Relaxed structures: Ge2CSe6

Hydrostatic pressure was applied to Ge2CSe6. The atoms and the lattice relaxed at each pressure.

Ge2CSe6 (C222), at 1.5 GPa, relaxed in PBE:
{"group": "C222", "cell": {"a": 6.312, "b": 12.221, "c": 6.909}, "sites": [["C", "2c", 0, 0.5, 0.5], ["Ge", "4k", 0.25, 0.25, 0.8157], ["Se", "4g", 0, 0.1447, 0], ["Se", "8l", 0.2324, 0.4282, 0.6516]]}

Ge2CSe6 (C222), at 3 GPa, relaxed in PBE:
{"group": "C222", "cell": {"a": 6.151, "b": 12.12, "c": 6.88}, "sites": [["C", "2c", 0, 0.5, 0.5], ["Ge", "4k", 0.25, 0.25, 0.815], ["Se", "4g", 0, 0.1422, 0], ["Se", "8l", 0.2364, 0.4279, 0.6516]]}

Ge2CSe6 (C222), at 4.5 GPa, relaxed in PBE:
{"group": "C222", "cell": {"a": 6.002, "b": 12.037, "c": 6.868}, "sites": [["C", "2c", 0, 0.5, 0.5], ["Ge", "4k", 0.25, 0.25, 0.8142], ["Se", "4g", 0, 0.1399, 0], ["Se", "8l", 0.2401, 0.4274, 0.6512]]}
